Relaxed structures: RbRuF6

In RbRuF6, every Ru atom was replaced by Fe or Os. Each began in the structure of RbRuF6, and the atoms and the lattice relaxed within its symmetry.

RbRuF6 (R-3m), spin-polarized, relaxed in r2SCAN (VASP):
{"group": "R-3m", "cell": {"a": 7.68, "c": 7.531}, "sites": [["F", "18h", 0.1059, 0.553, 0.3135], ["Rb", "3a", 0, 0, 0], ["Ru", "3b", 0, 0, 0.5]]}

RbRuF6 (R-3m), spin-polarized, relaxed in PBEsol (GPAW):
{"group": "R-3m", "cell": {"a": 7.734, "c": 7.588}, "sites": [["F", "18h", 0.1084, 0.5542, 0.3113], ["Rb", "3a", 0, 0, 0], ["Ru", "3b", 0, 0, 0.5]]}

RbRuF6 (R-3m), spin-polarized, relaxed in MS-B86bl (VASP):
{"group": "R-3m", "cell": {"a": 8.163, "c": 8.104}, "sites": [["F", "18h", 0.1081, 0.2161, 0.6367], ["Rb", "3a", 0, 0, 0], ["Ru", "3b", 0, 0, 0.5]]}

RbRuF6 (R-3m), spin-polarized, relaxed in PBEsol0 (VASP):
{"group": "R-3m", "cell": {"a": 7.68, "c": 7.601}, "sites": [["F", "18h", 0.1087, 0.5544, 0.31], ["Rb", "3a", 0, 0, 0], ["Ru", "3b", 0, 0, 0.5]]}

RbRuF6 (R-3m), spin-polarized, relaxed in HSE06 (VASP):
{"group": "R-3m", "cell": {"a": 7.809, "c": 7.786}, "sites": [["F", "18h", 0.111, 0.5555, 0.3073], ["Rb", "3a", 0, 0, 0], ["Ru", "3b", 0, 0, 0.5]]}

RbFeF6 (R-3m), spin-polarized, relaxed in r2SCAN (VASP):
{"group": "R-3m", "cell": {"a": 7.522, "c": 7.348}, "sites": [["F", "18h", 0.1097, 0.2193, 0.6399], ["Fe", "3b", 0, 0, 0.5], ["Rb", "3a", 0, 0, 0]]}

RbFeF6 (R-3m), spin-polarized, relaxed in PBEsol (GPAW):
{"group": "R-3m", "cell": {"a": 7.604, "c": 7.379}, "sites": [["F", "18h", 0.1092, 0.2184, 0.6403], ["Fe", "3b", 0, 0, 0.5], ["Rb", "3a", 0, 0, 0]]}

RbFeF6 (R-3m), spin-polarized, relaxed in MS-B86bl (VASP):
{"group": "R-3m", "cell": {"a": 8.05, "c": 7.82}, "sites": [["F", "18h", 0.1034, 0.2068, 0.6323], ["Fe", "3b", 0, 0, 0.5], ["Rb", "3a", 0, 0, 0]]}

RbFeF6 (R-3m), spin-polarized, relaxed in HSE06 (VASP):
{"group": "R-3m", "cell": {"a": 7.689, "c": 7.559}, "sites": [["F", "18h", 0.1069, 0.2138, 0.6355], ["Fe", "3b", 0, 0, 0.5], ["Rb", "3a", 0, 0, 0]]}

RbOsF6 (R-3m), spin-polarized, relaxed in r2SCAN (VASP):
{"group": "R-3m", "cell": {"a": 7.713, "c": 7.583}, "sites": [["F", "18h", 0.1043, 0.5522, 0.3152], ["Os", "3b", 0, 0, 0.5], ["Rb", "3a", 0, 0, 0]]}

RbOsF6 (R-3m), spin-polarized, relaxed in PBEsol (GPAW):
{"group": "R-3m", "cell": {"a": 7.763, "c": 7.648}, "sites": [["F", "18h", 0.1074, 0.5537, 0.3124], ["Os", "3b", 0, 0, 0.5], ["Rb", "3a", 0, 0, 0]]}

RbOsF6 (R-3m), spin-polarized, relaxed in MS-B86bl (VASP):
{"group": "R-3m", "cell": {"a": 8.186, "c": 8.159}, "sites": [["F", "18h", 0.1088, 0.2177, 0.6379], ["Os", "3b", 0, 0, 0.5], ["Rb", "3a", 0, 0, 0]]}

RbOsF6 (R-3m), spin-polarized, relaxed in PBEsol0 (VASP):
{"group": "R-3m", "cell": {"a": 7.717, "c": 7.668}, "sites": [["F", "18h", 0.1064, 0.5532, 0.3119], ["Os", "3b", 0, 0, 0.5], ["Rb", "3a", 0, 0, 0]]}

RbOsF6 (R-3m), spin-polarized, relaxed in HSE06 (VASP):
{"group": "R-3m", "cell": {"a": 7.85, "c": 7.858}, "sites": [["F", "18h", 0.1089, 0.5544, 0.309], ["Os", "3b", 0, 0, 0.5], ["Rb", "3a", 0, 0, 0]]}

RbFeF6 (R-3m), held on the lattice of RbRuF6, spin-polarized, relaxed in r2SCAN (VASP):
{"group": "R-3m", "cell": {"a": 7.681, "c": 7.53}, "sites": [["F", "18h", 0.1076, 0.2151, 0.6367], ["Fe", "3b", 0, 0, 0.5], ["Rb", "3a", 0, 0, 0]]}

RbFeF6 (R-3m), held on the lattice of RbRuF6, spin-polarized, relaxed in PBEsol (GPAW):
{"group": "R-3m", "cell": {"a": 7.735, "c": 7.587}, "sites": [["F", "18h", 0.1074, 0.2149, 0.6366], ["Fe", "3b", 0, 0, 0.5], ["Rb", "3a", 0, 0, 0]]}

RbFeF6 (R-3m), held on the lattice of RbRuF6, spin-polarized, relaxed in MS-B86bl (VASP):
{"group": "R-3m", "cell": {"a": 8.163, "c": 8.104}, "sites": [["F", "18h", 0.1021, 0.2042, 0.6278], ["Fe", "3b", 0, 0, 0.5], ["Rb", "3a", 0, 0, 0]]}

RbFeF6 (R-3m), held on the lattice of RbRuF6, spin-polarized, relaxed in HSE06 (VASP):
{"group": "R-3m", "cell": {"a": 7.814, "c": 7.791}, "sites": [["F", "18h", 0.1053, 0.2106, 0.6315], ["Fe", "3b", 0, 0, 0.5], ["Rb", "3a", 0, 0, 0]]}
